Relaxed structures: CoBC

Hydrostatic pressure was applied to CoBC. The atoms and the lattice relaxed at each pressure.

CoBC (P-6m2), at 1.5 GPa, spin-polarized, relaxed in PBE (VASP):
{"group": "P-6m2", "cell": {"a": 2.733, "c": 3.568}, "sites": [["B", "1f", "2/3", "1/3", 0.5], ["C", "1d", "1/3", "2/3", 0.5], ["Co", "1a", 0, 0, 0]]}

CoBC (P-6m2), at 3 GPa, spin-polarized, relaxed in PBE (VASP):
{"group": "P-6m2", "cell": {"a": 2.729, "c": 3.552}, "sites": [["B", "1f", "2/3", "1/3", 0.5], ["C", "1d", "1/3", "2/3", 0.5], ["Co", "1a", 0, 0, 0]]}

CoBC (P-6m2), at 6 GPa, spin-polarized, relaxed in PBE (VASP):
{"group": "P-6m2", "cell": {"a": 2.723, "c": 3.521}, "sites": [["B", "1f", "2/3", "1/3", 0.5], ["C", "1d", "1/3", "2/3", 0.5], ["Co", "1a", 0, 0, 0]]}
